Relaxed structures: Ta2NbMoC4

Biaxial strain was applied to Ta2NbMoC4 in the (100) plane. Positive strain is tensile. Indices refer to the conventional cell of the ordered crystal (C2/m). On the hexagonal axes of the simpler crystal in which Nb and Mo aren't told apart, (100) is of the type {0001}. The atoms and the rest of the lattice relaxed, so that the only stress is the imposed one.

Ta2NbMoC4 (C2/m), -1.5% biaxial strain in the (100) plane, relaxed in PBEsol (GPAW):
{"group": "C2/m", "cell": {"a": 10.462, "b": 3.071, "c": 5.342, "beta": 99.78}, "sites": [["C", "4i", 0.1251, 0, 0.8753], ["C", "4i", 0.1259, 0.5, 0.3755], ["Mo", "2b", 0, 0.5, 0], ["Nb", "2c", 0, 0, 0.5], ["Ta", "4i", 0.2478, 0, 0.2473]]}

Ta2NbMoC4 (C2/m), -0.75% biaxial strain in the (100) plane, relaxed in PBEsol (GPAW):
{"group": "C2/m", "cell": {"a": 10.404, "b": 3.095, "c": 5.383, "beta": 99.91}, "sites": [["C", "4i", 0.1253, 0, 0.8751], ["C", "4i", 0.126, 0.5, 0.3757], ["Mo", "2b", 0, 0.5, 0], ["Nb", "2c", 0, 0, 0.5], ["Ta", "4i", 0.2475, 0, 0.2468]]}

Ta2NbMoC4 (C2/m), +0.75% biaxial strain in the (100) plane, relaxed in PBEsol (GPAW):
{"group": "C2/m", "cell": {"a": 10.288, "b": 3.142, "c": 5.464, "beta": 100.16}, "sites": [["C", "4i", 0.1256, 0, 0.8746], ["C", "4i", 0.1262, 0.5, 0.3761], ["Mo", "2b", 0, 0.5, 0], ["Nb", "2c", 0, 0, 0.5], ["Ta", "4i", 0.2467, 0, 0.2457]]}

Ta2NbMoC4 (C2/m), +1.5% biaxial strain in the (100) plane, relaxed in PBEsol (GPAW):
{"group": "C2/m", "cell": {"a": 10.233, "b": 3.165, "c": 5.505, "beta": 100.29}, "sites": [["C", "4i", 0.1257, 0, 0.8744], ["C", "4i", 0.1262, 0.5, 0.3763], ["Mo", "2b", 0, 0.5, 0], ["Nb", "2c", 0, 0, 0.5], ["Ta", "4i", 0.2462, 0, 0.2451]]}

Ta2NbMoC4 (C2/m), +1.5% biaxial strain in the (100) plane, other dimensions held, relaxed in PBEsol (GPAW):
{"group": "C2/m", "cell": {"a": 10.35, "b": 3.165, "c": 5.505, "beta": 100.18}, "sites": [["C", "4i", 0.1259, 0, 0.8746], ["C", "4i", 0.1263, 0.5, 0.3762], ["Mo", "2b", 0, 0.5, 0], ["Nb", "2c", 0, 0, 0.5], ["Ta", "4i", 0.2463, 0, 0.2453]]}
